Relaxed structures from a DFT study of Mn on Al's site in Al2O3 (R-3c)

They can include metastable forms, forms that only their symmetry keeps from distorting, and reference structures, such as a clean host or a free molecule. Many lattices were held, and may come from another functional.

A supercell with the defect (31 Al, 1 Mn and 48 O atoms, charge -1, net moment 5 μB), relaxed in r2SCAN:
80
Lattice="-4.7539 -8.2341 0 -9.5079 0 0 -4.7539 -2.7447 -8.6536" pbc="T T T"
Al -14.262 -8.234 -8.41
Al -9.506 -8.208 -8.422
Al -11.864 -4.132 -8.422
Al -7.155 -4.128 -8.422
O -13.387 -9.586 -7.566
O -8.478 -9.441 -7.614
O -15.87 -8.316 -7.565
O -11.152 -8.347 -7.57
O -13.53 -6.799 -7.566
O -8.77 -6.728 -7.578
O -10.952 -5.509 -7.578
O -6.211 -5.484 -7.57
O -13.445 -4.406 -7.613
O -8.803 -4.228 -7.577
O -11.162 -2.635 -7.57
O -6.602 -2.62 -7.614
Mn -4.755 -2.745 -6.92
Al -11.89 -6.871 -6.73
Al -7.121 -6.862 -6.73
Al -9.513 -2.736 -6.73
Al -9.508 -5.489 -6.253
Al -16.652 -9.606 -6.244
Al -11.88 -9.618 -6.244
Al -14.255 -5.479 -6.244
O -14.989 -9.717 -5.4
O -12.616 -8.125 -5.401
O -7.858 -8.112 -5.399
O -15.181 -6.864 -5.4
O -10.427 -6.858 -5.406
O -12.604 -5.61 -5.398
O -7.863 -5.602 -5.406
O -10.235 -4.01 -5.407
O -8.064 -2.749 -5.398
O -10.299 -9.672 -5.326
O -5.492 -4.085 -5.326
O -12.734 -2.714 -5.326
Al -14.262 -8.234 -4.569
Al -9.514 -8.234 -4.561
Al -11.882 -4.113 -4.561
Al -7.129 -4.123 -4.561
Al -4.754 -2.745 -4.164
Al -11.887 -6.859 -4.087
Al -7.133 -6.864 -4.087
Al -9.506 -2.744 -4.087
O -8.787 -6.967 -3.25
O -11.149 -5.374 -3.251
O -8.589 -4.126 -3.251
O -10.98 -8.213 -3.213
O -6.209 -8.235 -3.242
O -13.535 -6.973 -3.241
O -6.414 -5.4 -3.213
O -3.825 -4.108 -3.243
O -11.131 -2.852 -3.213
O -6.399 -2.867 -3.242
O -8.78 -1.258 -3.241
O -4.038 -1.257 -3.243
Al -9.508 -5.49 -2.402
Al -4.743 -5.481 -2.411
Al -7.13 -1.387 -2.41
Al -2.39 -1.366 -2.411
Al -14.262 -8.234 -1.915
Al -9.522 -8.236 -1.935
Al -11.88 -4.104 -1.935
Al -7.123 -4.128 -1.935
O -12.619 -8.348 -1.064
O -7.881 -8.347 -1.118
O -5.48 -6.756 -1.065
O -10.24 -6.748 -1.087
O -12.795 -5.471 -1.118
O -8.054 -5.494 -1.086
O -10.232 -4.229 -1.086
O -5.477 -4.229 -1.081
O -7.849 -2.654 -1.119
O -3.108 -2.63 -1.081
O -10.427 -1.367 -1.064
O -5.677 -1.377 -1.08
Al -7.159 -6.872 -0.239
Al -11.88 -6.833 -0.239
Al -9.485 -2.764 -0.239
Al -4.754 -2.745 -0.238

A supercell with the defect (63 Al, 1 Mn and 96 O atoms, charge -1, net moment 5 μB), relaxed in r2SCAN:
160
Lattice="9.5079 -5.4894 -4.3268 0 10.9788 -4.3268 9.5079 5.4894 4.3268" pbc="T T T"
Mn 9.507 5.489 -6.92
Al 9.512 2.758 -6.242
Al 7.14 6.851 -6.242
Al 11.871 6.859 -6.242
O 8.781 -1.477 -5.411
O 8.584 1.365 -5.409
O 11.169 2.625 -5.403
O 6.196 5.483 -5.403
O 13.541 6.751 -5.409
O 6.398 8.352 -5.409
O 11.157 8.36 -5.403
O 8.769 4.151 -5.321
O 11.036 5.519 -5.322
O 8.717 6.798 -5.321
Al 9.512 0.01 -4.569
Al 7.132 4.11 -4.556
Al 11.89 4.122 -4.556
Al 4.761 8.225 -4.569
Al 9.501 8.237 -4.556
Al 14.25 8.233 -4.569
Al 9.508 5.489 -4.156
Al 9.508 -2.715 -4.094
Al 7.13 1.371 -4.084
Al 11.886 1.377 -4.093
Al 4.757 5.486 -4.093
Al 14.263 5.49 -4.084
Al 2.402 9.591 -4.094
Al 7.13 9.607 -4.084
Al 11.88 9.605 -4.093
Al 16.613 9.592 -4.094
O 10.544 -3.949 -3.287
O 10.238 -1.233 -3.252
O 12.806 0.003 -3.25
O 3.107 5.376 -3.25
O 3.321 8.218 -3.252
O 0.816 9.311 -3.287
O 14.964 9.483 -3.252
O 12.61 11.089 -3.25
O 17.162 11.106 -3.287
O 7.86 -2.852 -3.245
O 5.48 -1.253 -3.246
O 8.048 -0.001 -3.244
O 5.479 1.261 -3.245
O 10.234 1.273 -3.248
O 7.842 2.836 -3.213
O 12.618 2.854 -3.244
O 5.671 4.114 -3.244
O 10.437 4.122 -3.23
O 15.184 4.115 -3.245
O 7.859 5.368 -3.23
O 12.639 5.373 -3.213
O 17.36 5.373 -3.246
O 5.493 6.968 -3.248
O 10.227 6.978 -3.23
O 14.992 6.971 -3.244
O 12.796 8.227 -3.248
O 17.556 8.233 -3.245
O 8.043 8.259 -3.213
O 5.483 9.498 -3.243
O 10.235 9.5 -3.244
O 3.108 11.087 -3.245
O 7.86 11.093 -3.245
O 5.682 12.348 -3.246
Al 7.131 -1.377 -2.4
Al 11.887 -1.378 -2.411
Al 4.754 2.746 -2.404
Al 14.261 2.745 -2.405
Al 9.507 2.756 -2.409
Al 2.37 6.862 -2.411
Al 7.141 6.856 -2.409
Al 11.875 6.855 -2.409
Al 16.643 6.865 -2.4
Al 4.749 10.981 -2.4
Al 9.508 10.978 -2.404
Al 14.265 10.984 -2.411
Al 4.753 0 -1.925
Al 9.508 0.006 -1.926
Al 14.251 0.001 -1.937
Al 2.383 4.125 -1.937
Al 7.135 4.119 -1.924
Al 11.881 4.12 -1.924
Al 16.639 4.117 -1.925
Al 4.758 8.231 -1.926
Al 9.507 8.229 -1.924
Al 14.256 8.232 -1.926
Al 11.889 12.341 -1.937
Al 7.131 12.351 -1.925
O 3.838 -1.377 -1.085
O 8.586 -1.361 -1.076
O 13.339 -1.366 -1.081
O 1.648 -0.11 -1.068
O 6.4 -0.107 -1.081
O 11.157 -0.105 -1.087
O 15.888 -0.112 -1.119
O 4.031 1.486 -1.086
O 8.781 1.484 -1.077
O 13.526 1.487 -1.094
O 18.286 1.483 -1.069
O 6.212 2.746 -1.076
O 10.963 2.747 -1.08
O 15.713 2.748 -1.086
O 1.466 2.765 -1.119
O 4.032 4.011 -1.094
O 8.779 4.006 -1.072
O 13.531 4.007 -1.076
O 1.655 5.599 -1.081
O 6.405 5.6 -1.08
O 11.157 5.6 -1.072
O 15.908 5.597 -1.081
O 3.839 6.858 -1.087
O 8.587 6.862 -1.072
O 13.339 6.863 -1.077
O 6.402 8.121 -1.077
O 11.155 8.121 -1.08
O 15.901 8.116 -1.076
O 4.036 9.712 -1.076
O 8.779 9.715 -1.076
O 13.528 9.714 -1.087
O 6.214 10.979 -1.081
O 10.965 10.971 -1.094
O 8.779 12.234 -1.086
O 13.529 12.235 -1.081
O 6.396 13.833 -1.085
O 11.169 13.816 -1.119
O 8.588 15.095 -1.068
Al 2.387 1.405 -0.238
Al 7.134 1.371 -0.24
Al 11.883 1.373 -0.247
Al 16.605 1.365 -0.239
Al 4.755 5.49 -0.247
Al 9.508 5.489 -0.235
Al 14.261 5.493 -0.24
Al 7.128 9.604 -0.24
Al 11.885 9.604 -0.247
Al 9.53 13.698 -0.238
Al 9.508 2.745 0.239
Al 4.773 2.751 0.238
Al 14.246 2.758 0.238
Al 7.131 6.862 0.239
Al 11.885 6.862 0.239
Al 9.503 10.959 0.238
O 10.424 1.367 1.073
O 15.127 1.41 1.086
O 7.86 2.638 1.086
O 12.603 2.637 1.068
O 3.165 2.662 1.086
O 5.49 4.235 1.068
O 10.232 4.229 1.085
O 8.054 5.493 1.085
O 12.801 5.488 1.086
O 10.237 6.747 1.085
O 5.479 6.757 1.073
O 7.862 8.342 1.086
O 12.62 8.344 1.073
O 10.43 9.596 1.068
O 10.231 12.396 1.086
Al 7.128 4.126 1.924
Al 11.878 4.11 1.924
Al 9.517 8.232 1.924
Al 9.508 5.489 2.415

A supercell with the defect (31 Al, 1 Mn and 48 O atoms, charge -1, net moment 5 μB), relaxed in HSE06:
80
Lattice="-4.7509 -8.2288 0 -9.5018 0 0 -4.7509 -2.7429 -8.6486" pbc="T T T"
Al -14.253 -8.229 -8.404
Al -9.5 -8.202 -8.418
Al -11.856 -4.13 -8.418
Al -7.151 -4.125 -8.418
O -13.379 -9.579 -7.562
O -8.471 -9.434 -7.612
O -15.86 -8.31 -7.562
O -11.144 -8.341 -7.566
O -13.521 -6.795 -7.562
O -8.764 -6.723 -7.574
O -10.945 -5.506 -7.574
O -6.207 -5.48 -7.567
O -13.437 -4.405 -7.611
O -8.798 -4.226 -7.574
O -11.156 -2.633 -7.567
O -6.599 -2.617 -7.612
Mn -4.752 -2.743 -6.912
Al -11.883 -6.866 -6.728
Al -7.117 -6.857 -6.728
Al -9.508 -2.734 -6.728
Al -16.64 -9.598 -6.241
Al -11.875 -9.611 -6.241
Al -14.246 -5.477 -6.241
Al -9.503 -5.486 -6.249
O -14.98 -9.711 -5.398
O -12.609 -8.119 -5.398
O -7.853 -8.106 -5.396
O -15.172 -6.86 -5.398
O -10.421 -6.854 -5.404
O -12.595 -5.607 -5.396
O -7.858 -5.599 -5.404
O -10.228 -4.007 -5.405
O -8.059 -2.748 -5.396
O -10.293 -9.666 -5.324
O -5.488 -4.083 -5.324
O -12.726 -2.712 -5.324
Al -14.253 -8.229 -4.568
Al -9.509 -8.229 -4.56
Al -11.874 -4.109 -4.56
Al -7.124 -4.121 -4.56
Al -4.752 -2.743 -4.16
Al -11.879 -6.855 -4.085
Al -7.129 -6.86 -4.085
Al -9.499 -2.743 -4.085
O -11.142 -5.369 -3.25
O -8.583 -4.124 -3.251
O -10.973 -8.208 -3.212
O -6.205 -8.23 -3.241
O -13.527 -6.969 -3.24
O -8.782 -6.962 -3.25
O -6.41 -5.397 -3.212
O -3.823 -4.105 -3.242
O -6.395 -2.865 -3.241
O -11.124 -2.85 -3.212
O -8.775 -1.257 -3.241
O -4.036 -1.256 -3.242
Al -9.502 -5.486 -2.402
Al -4.739 -5.478 -2.411
Al -7.126 -1.386 -2.411
Al -2.389 -1.365 -2.411
Al -14.253 -8.229 -1.914
Al -9.517 -8.23 -1.934
Al -11.872 -4.101 -1.934
Al -7.119 -4.126 -1.934
O -12.611 -8.343 -1.065
O -7.877 -8.341 -1.12
O -5.476 -6.752 -1.065
O -10.234 -6.743 -1.087
O -12.786 -5.466 -1.12
O -8.049 -5.491 -1.087
O -10.225 -4.226 -1.087
O -5.473 -4.227 -1.081
O -7.844 -2.653 -1.121
O -3.107 -2.628 -1.081
O -10.421 -1.366 -1.065
O -5.674 -1.376 -1.081
Al -7.155 -6.869 -0.241
Al -11.874 -6.828 -0.241
Al -9.479 -2.761 -0.241
Al -4.751 -2.743 -0.24

A supercell with the defect (31 Al, 1 Mn and 48 O atoms, charge -1, net moment 5 μB), relaxed in PBEsol:
80
Lattice="-4.7727 -8.2666 0 -9.5455 0 0 -4.7727 -2.7555 -8.6721" pbc="T T T"
Al -14.319 -8.266 -8.426
Al -9.545 -8.241 -8.438
Al -11.911 -4.146 -8.438
Al -7.181 -4.145 -8.438
O -13.434 -9.624 -7.583
O -8.515 -9.485 -7.626
O -15.936 -8.353 -7.583
O -11.198 -8.38 -7.588
O -13.586 -6.821 -7.583
O -8.806 -6.754 -7.594
O -10.994 -5.53 -7.595
O -6.234 -5.507 -7.588
O -13.502 -4.417 -7.624
O -8.837 -4.246 -7.594
O -11.206 -2.643 -7.588
O -6.621 -2.629 -7.626
Mn -4.774 -2.755 -6.953
Al -11.939 -6.897 -6.748
Al -7.15 -6.891 -6.748
Al -9.549 -2.746 -6.748
Al -11.923 -9.657 -6.255
Al -16.721 -9.647 -6.255
Al -14.313 -5.496 -6.255
Al -9.546 -5.511 -6.264
O -15.049 -9.757 -5.413
O -12.665 -8.156 -5.414
O -7.888 -8.143 -5.411
O -15.243 -6.89 -5.413
O -10.471 -6.885 -5.419
O -12.653 -5.635 -5.411
O -7.893 -5.627 -5.419
O -10.274 -4.024 -5.419
O -8.097 -2.759 -5.411
O -10.336 -9.713 -5.341
O -5.514 -4.096 -5.341
O -12.789 -2.727 -5.341
Al -14.319 -8.267 -4.583
Al -9.552 -8.266 -4.575
Al -11.929 -4.129 -4.575
Al -7.158 -4.139 -4.575
Al -4.773 -2.756 -4.178
Al -11.934 -6.887 -4.094
Al -7.161 -6.891 -4.094
Al -9.543 -2.755 -4.094
O -8.822 -6.996 -3.258
O -11.195 -5.393 -3.258
O -8.622 -4.142 -3.259
O -3.839 -4.124 -3.251
O -6.425 -2.879 -3.25
O -4.055 -1.261 -3.251
O -6.232 -8.268 -3.249
O -11.021 -8.245 -3.221
O -13.59 -7.002 -3.249
O -6.441 -5.42 -3.221
O -11.176 -2.866 -3.221
O -8.816 -1.26 -3.249
Al -9.546 -5.511 -2.411
Al -4.762 -5.502 -2.421
Al -7.158 -1.392 -2.42
Al -2.4 -1.373 -2.421
Al -14.319 -8.267 -1.916
Al -9.558 -8.269 -1.937
Al -11.928 -4.122 -1.937
Al -7.152 -4.143 -1.937
O -12.667 -8.382 -1.068
O -7.91 -8.382 -1.119
O -10.278 -6.774 -1.09
O -5.501 -6.781 -1.068
O -12.849 -5.494 -1.119
O -8.088 -5.514 -1.089
O -10.272 -4.248 -1.089
O -5.498 -4.248 -1.084
O -7.88 -2.661 -1.12
O -3.12 -2.64 -1.085
O -10.47 -1.374 -1.068
O -5.701 -1.382 -1.084
Al -11.927 -6.861 -0.243
Al -7.187 -6.898 -0.243
Al -9.524 -2.775 -0.242
Al -4.773 -2.756 -0.243
